Tetragonal Sr2Cu4Ga3Sn from first principles

The starting structure is a calculated one from the Alexandria database (agm004525559).

Method
Our DFT code relaxed the cell in r2SCAN, with our DFT code's soft PAW datasets, plane waves to 500 eV, Gaussian smearing of 0.1 eV. A copy was also relaxed with the machine-learned potential PET-OMAD-S and the hybrid HSE06 (our DFT code).

Computing times, on virtual CPUs of a shared AMD EPYC server
Method | k-points | One run
r2SCAN (our DFT code) | 8×8×3 | 1.7 min on 1 CPU
r2SCAN (VASP) | 8×8×3 | not given
r2SCAN+SOC (our DFT code) | 8×8×3 | 2 min on 2 CPUs
HSE06 (our DFT code) | 8×8×3 | 70 s on 8 CPUs
PET-OMAD-S | n/a | under 1 s on 1 CPU
One run is the wall time to compute the 10-atom cell from scratch, at fixed geometry with those k-points, plus any analysis of its bands, orbitals and charges, which differs between methods.

HSE06 tends to make a metal's bands too wide and its moments too large, so a GGA is often nearer to measurement. The density of states is a broadened average over interpolated bands, and can be 20% or more from the value at the Fermi level itself. The k-mesh alone can make changes of about 3% in the density of states, so its trend here is hardly resolved.

Properties
Formation energy (eV/atom): r2SCAN gives −0.320, PET-OMAD-S gives −0.311, HSE06 gives −0.303
Density of states within 0.4 eV of E_F (states/eV per atom): r2SCAN gives 0.42, HSE06 gives 0.36

Stability
At 0 K, PBEsol in our DFT code finds it unstable against strain.

Structure
The crystal is tetragonal (P-4m2). Its primitive cell in extended XYZ format, in Å:
10
Lattice="4.3632 0 0 0 4.3632 0 0 0 10.2695" pbc="T T T"
Cu 0 0 0
Cu 2.182 2.182 0
Cu 0 2.182 6.606
Cu 2.182 0 3.664
Ga 2.182 2.182 5.135
Ga 0 2.182 9.123
Ga 2.182 0 1.146
Sr 0 2.182 2.467
Sr 2.182 0 7.802
Sn 0 0 5.135